Relaxed structures: LaRhPdSi2

One point defect at a time was put into LaRhPdSi2: Rh-on-Si antisite; Pd vacancy; Si interstitial. The perfect cell has 25 atoms. Its lattice was held, and the atoms relaxed.

LaRhPdSi2 (I-4m2), relaxed in PBEsol:
{"group": "I-4m2", "cell": {"a": 4.126, "c": 10.191}, "sites": [["La", "2a", 0, 0, 0], ["Pd", "2c", 0, 0.5, 0.25], ["Rh", "2d", 0, 0.5, 0.75], ["Si", "4e", 0, 0, 0.3788]]}

A neutral Rh-on-Si antisite in LaRhPdSi2 (I-4m2), 25-atom cell, relaxed in r2SCAN:
25
Lattice="-2.0994 6.2983 5.063 -6.2983 -2.0994 5.063 2.0994 -6.2983 5.063" pbc="T T T"
Pd 0.03 -2.108 2.573
Rh -2.101 0.027 2.572
Si -0.007 0.013 3.79
La -2.175 2.188 5.009
La -2.099 -2.099 5.064
Si -4.198 -4.216 6.301
Si 0.01 -4.195 6.305
Si -4.209 -0.004 6.305
Si -4.199 4.199 6.468
Pd -2.106 -4.262 7.511
Rh -4.271 -2.097 7.5
Rh 0.072 -2.101 7.5
Pd -2.093 0.064 7.511
Pd -6.298 0 7.574
Rh -4.198 2.073 7.635
Si -2.124 -6.301 8.859
Si -6.291 2.086 8.853
Si -2.075 2.102 8.859
Rh -2.099 -2.099 9.252
La -4.115 -4.126 10.091
La -4.124 -0.088 10.072
La -0.084 -0.073 10.091
Si -6.299 -2.083 11.364
Rh -6.298 0 12.633
Pd -4.229 -2.091 12.699

A neutral Rh-on-Si antisite in LaRhPdSi2 (I-4m2), 25-atom cell, relaxed in PBEsol:
25
Lattice="-2.0628 6.1884 5.0954 -6.1884 -2.0628 5.0954 2.0628 -6.1884 5.0954" pbc="T T T"
Pd 0.03 -2.073 2.589
Rh -2.058 0.03 2.588
La -2.133 2.143 5.049
La -2.063 -2.063 5.078
Si -4.126 -4.14 6.323
Si 0.009 -4.123 6.324
Si -4.135 -0.002 6.324
Si -4.126 4.126 6.492
Pd -2.066 -4.156 7.564
Rh -4.17 -2.062 7.56
Rh 0.045 -2.064 7.56
Pd -6.188 0 7.62
Pd -2.06 0.031 7.564
Rh -4.131 2.033 7.683
Si -2.084 -6.179 8.928
Si -6.185 -2.049 8.931
Si -6.192 2.049 8.931
Si -2.041 2.053 8.928
Rh -2.063 -2.063 9.316
La -4.055 -0.081 10.145
La -4.047 -4.059 10.157
La -0.079 -0.067 10.157
Si -6.188 -2.049 11.418
Rh -6.188 0 12.713
Pd -4.156 -2.053 12.779

A neutral Pd vacancy in LaRhPdSi2 (I-4m2), 25-atom cell, relaxed in r2SCAN:
{"group": "I-4", "cell": {"a": 9.389, "c": 10.126}, "sites": [["La", "2a", 0, 0, 0], ["La", "8g", 0.0991, 0.3031, 0.4943], ["Pd", "8g", 0.1034, 0.7983, 0.7498], ["Rh", "2d", 0, 0.5, 0.75], ["Rh", "8g", 0.1016, 0.8057, 0.2502], ["Si", "4e", 0, 0, 0.3772], ["Si", "8g", 0.0962, 0.3089, 0.1351], ["Si", "8g", 0.0976, 0.3008, 0.879]]}

A neutral Pd vacancy in LaRhPdSi2 (I-4m2), 25-atom cell, relaxed in PBEsol:
{"group": "I-4", "cell": {"a": 9.225, "c": 10.191}, "sites": [["La", "2a", 0, 0, 0], ["La", "8g", 0.1021, 0.3009, 0.4979], ["Pd", "8g", 0.1056, 0.7989, 0.7508], ["Rh", "2d", 0, 0.5, 0.75], ["Rh", "8g", 0.1014, 0.8081, 0.2486], ["Si", "4e", 0, 0, 0.3792], ["Si", "8g", 0.0906, 0.3223, 0.1422], ["Si", "8g", 0.0968, 0.3017, 0.8803]]}

A neutral Si interstitial in LaRhPdSi2 (I-4m2), 25-atom cell, relaxed in r2SCAN:
26
Lattice="-2.0994 6.2983 5.063 -6.2983 -2.0994 5.063 2.0994 -6.2983 5.063" pbc="T T T"
Pd -0.112 -1.94 2.511
Rh -2.132 0.272 2.557
Si -0.037 0.011 3.835
La -2.031 -2.108 5.15
La -6.207 -2.018 5.229
La -2.108 2.143 5.253
Si -0.141 -4.529 5.672
Si -4.187 0.017 6.339
Si -4.201 4.283 6.261
Si -4.243 -4.255 6.379
Si -0.02 -3.445 7.543
Rh -4.242 2.161 7.539
Rh -4.15 -2.144 7.607
Pd -2.21 0.081 7.579
Pd -2.267 -4.268 7.719
Pd -6.173 -0.037 7.671
Rh 0.045 -1.318 7.97
Si -2.036 2.219 8.554
Si -2.082 -2.084 8.855
Si -6.261 2.159 8.895
Si -2.056 -6.292 8.966
La -4.279 -0.044 10.04
La -4.284 -4.212 10.197
Si -6.286 -1.968 11.235
Pd -3.994 -1.958 12.687
Rh -6.184 -0.12 12.681

A neutral Si interstitial in LaRhPdSi2 (I-4m2), 25-atom cell, relaxed in PBEsol:
26
Lattice="-2.0628 6.1884 5.0954 -6.1884 -2.0628 5.0954 2.0628 -6.1884 5.0954" pbc="T T T"
Pd -0.032 -1.966 2.516
Rh -2.068 0.207 2.575
Si -0.016 -0.025 3.871
La -2 -2.061 5.164
La -6.107 -1.975 5.265
La -2.079 2.104 5.272
Si -0.169 -4.456 5.776
Si -4.13 -4.162 6.35
Si -4.124 0.019 6.346
Si -4.11 4.221 6.298
Si 0.023 -3.356 7.628
Rh -4.075 -2.109 7.65
Pd -2.186 0.081 7.612
Rh -4.186 2.135 7.579
Pd -2.19 -4.199 7.729
Pd -6.053 -0.062 7.727
Rh 0.041 -1.246 8.051
Si -2.062 2.144 8.686
Si -2.056 -2.048 8.934
Si -2.037 -6.173 9.028
Si -6.143 2.126 8.961
La -4.204 -0.052 10.094
La -4.208 -4.145 10.266
Si -6.188 -1.924 11.306
Pd -3.953 -1.888 12.732
Rh -6.136 -0.067 12.758
